Relaxed structures: PbSnPCl

In PbSnPCl, one P atom in 7 was replaced by S or Se. All runs used one cell of 28 atoms, in which the atoms and the lattice relaxed.

S substituting for P in PbSnPCl (R3m), 1 in 7, relaxed in PBEsol (VASP):
{"group": "R3", "cell": {"a": 10.901, "c": 21.446}, "sites": [["Cl", "3a", 0, 0, 0.2513], ["Cl", "9b", 0.0455, 0.2403, 0.919], ["Cl", "9b", 0.1367, 0.7102, 0.2497], ["P", "9b", 0.0487, 0.2393, 0.4206], ["P", "9b", 0.1421, 0.7148, 0.7525], ["Pb", "3a", 0, 0, 0.0098], ["Pb", "9b", 0.0478, 0.2437, 0.6748], ["Pb", "9b", 0.1433, 0.713, 0.0099], ["S", "3a", 0, 0, 0.7525], ["Sn", "3a", 0, 0, 0.4858], ["Sn", "9b", 0.0464, 0.2368, 0.1523], ["Sn", "9b", 0.1363, 0.7152, 0.4881]]}

Se substituting for P in PbSnPCl (R3m), 1 in 7, relaxed in PBEsol (VASP):
{"group": "R3", "cell": {"a": 10.964, "c": 21.377}, "sites": [["Cl", "3a", 0, 0, 0.2512], ["Cl", "9b", 0.0487, 0.2385, 0.9174], ["Cl", "9b", 0.1421, 0.7136, 0.2516], ["P", "9b", 0.0472, 0.2378, 0.42], ["P", "9b", 0.1419, 0.7128, 0.7529], ["Pb", "3a", 0, 0, 0.0099], ["Pb", "9b", 0.05, 0.2501, 0.674], ["Pb", "9b", 0.1425, 0.7119, 0.0097], ["Se", "3a", 0, 0, 0.7533], ["Sn", "3a", 0, 0, 0.485], ["Sn", "9b", 0.0449, 0.2363, 0.1521], ["Sn", "9b", 0.1302, 0.7174, 0.4892]]}
